Relaxed structures: Sr2CuCoO6

A uniaxial stress strained Sr2CuCoO6 along [100]. Positive strain is tensile. The atoms and the rest of the lattice relaxed, so that the only stress is the imposed one.

Sr2CuCoO6 (P4/mmm), -2% uniaxial strain along [100], spin-polarized, relaxed in PBEsol (VASP):
{"group": "Pmmm", "cell": {"a": 3.736, "b": 3.826, "c": 7.668}, "sites": [["Co", "1c", 0, 0, 0.5], ["Cu", "1a", 0, 0, 0], ["O", "1b", 0.5, 0, 0], ["O", "1d", 0.5, 0, 0.5], ["O", "1e", 0, 0.5, 0], ["O", "1g", 0, 0.5, 0.5], ["O", "2q", 0, 0, 0.2599], ["Sr", "2t", 0.5, 0.5, 0.2438]]}

Sr2CuCoO6 (P4/mmm), -1% uniaxial strain along [100], spin-polarized, relaxed in PBEsol (VASP):
{"group": "Pmmm", "cell": {"a": 3.774, "b": 3.818, "c": 7.63}, "sites": [["Co", "1c", 0, 0, 0.5], ["Cu", "1a", 0, 0, 0], ["O", "1b", 0.5, 0, 0], ["O", "1d", 0.5, 0, 0.5], ["O", "1e", 0, 0.5, 0], ["O", "1g", 0, 0.5, 0.5], ["O", "2q", 0, 0, 0.26], ["Sr", "2t", 0.5, 0.5, 0.2439]]}

Sr2CuCoO6 (P4/mmm), +1% uniaxial strain along [100], spin-polarized, relaxed in PBEsol (VASP):
{"group": "Pmmm", "cell": {"a": 3.805, "b": 3.85, "c": 7.564}, "sites": [["Co", "1c", 0, 0, 0.5], ["Cu", "1a", 0, 0, 0], ["O", "1b", 0.5, 0, 0], ["O", "1d", 0.5, 0, 0.5], ["O", "1e", 0, 0.5, 0], ["O", "1g", 0, 0.5, 0.5], ["O", "2q", 0, 0, 0.2602], ["Sr", "2t", 0.5, 0.5, 0.2445]]}

Sr2CuCoO6 (P4/mmm), +2% uniaxial strain along [100], spin-polarized, relaxed in PBEsol (VASP):
{"group": "Pmmm", "cell": {"a": 3.797, "b": 3.888, "c": 7.535}, "sites": [["Co", "1c", 0, 0, 0.5], ["Cu", "1a", 0, 0, 0], ["O", "1b", 0.5, 0, 0], ["O", "1d", 0.5, 0, 0.5], ["O", "1e", 0, 0.5, 0], ["O", "1g", 0, 0.5, 0.5], ["O", "2q", 0, 0, 0.2603], ["Sr", "2t", 0.5, 0.5, 0.2448]]}

Sr2CuCoO6 (P4/mmm), +2% uniaxial strain along [100], other dimensions held, spin-polarized, relaxed in PBEsol (VASP):
{"group": "Pmmm", "cell": {"a": 3.812, "b": 3.888, "c": 7.597}, "sites": [["Co", "1c", 0, 0, 0.5], ["Cu", "1a", 0, 0, 0], ["O", "1b", 0.5, 0, 0], ["O", "1d", 0.5, 0, 0.5], ["O", "1e", 0, 0.5, 0], ["O", "1g", 0, 0.5, 0.5], ["O", "2q", 0, 0, 0.2611], ["Sr", "2t", 0.5, 0.5, 0.2445]]}
